Computed properties of In5Ga3 (Pmmm)

The starting structure is that of In (I4/mmm), with 3/8 of the In replaced by Ga in one ordered arrangement.

VASP relaxed the cell in PBEsol, with PBE PAW potentials (Ga_d, In_d), a 450 eV cutoff, Gaussian smearing of 0.1 eV. A copy was also relaxed with the machine-learned potential PET-MAD-S 1.6.

Computing times, on virtual CPUs of a shared server
Method | k-points | One run
PBEsol (VASP) | 12×10×3 | 3.6 min on 2 CPUs
PET-MAD-S 1.6 | n/a | under 1 s on 1 CPU
One run is the wall time to compute the 8-atom cell from scratch, at fixed geometry with those k-points, plus any analysis of its bands, orbitals and charges, which differs between methods.

A machine-learned potential finds that this structure, once disturbed, distorts and gains at least 7 meV per atom. The density of states is a broadened average over interpolated bands, and can be 20% or more from the value at the Fermi level itself. The k-mesh alone can make changes of about 3% in the density of states, so its trend here is hardly resolved.

Property | PBEsol | PET-MAD-S 1.6
Formation energy (eV/atom) | 0.037 | 0.086
Volume per atom (Å³) | 22.69 | 23.24
Density of states at E_F (states/eV per atom) | 0.43 | n/a

It has no band gap in PBEsol, and the states at the Fermi level are mainly In p, Ga p and In s.

At 0 K, PET-MAD-S 1.6 finds a vibration that is very soft or unstable. In PBEsol it is unstable against its elements.

data_In5Ga3
_symmetry_space_group_name_H-M 'Pmmm'
_symmetry_Int_Tables_number 47
_cell_length_a 3.286
_cell_length_b 4.187
_cell_length_c 13.196
_cell_angle_alpha 90
_cell_angle_beta 90
_cell_angle_gamma 90
loop_
_atom_site_label
_atom_site_fract_x
_atom_site_fract_y
_atom_site_fract_z
Ga1 0 0 0.2621
Ga2 0 0 0.5
In1 0.5 0.5 0.1396
In2 0 0 0
In3 0.5 0.5 0.3808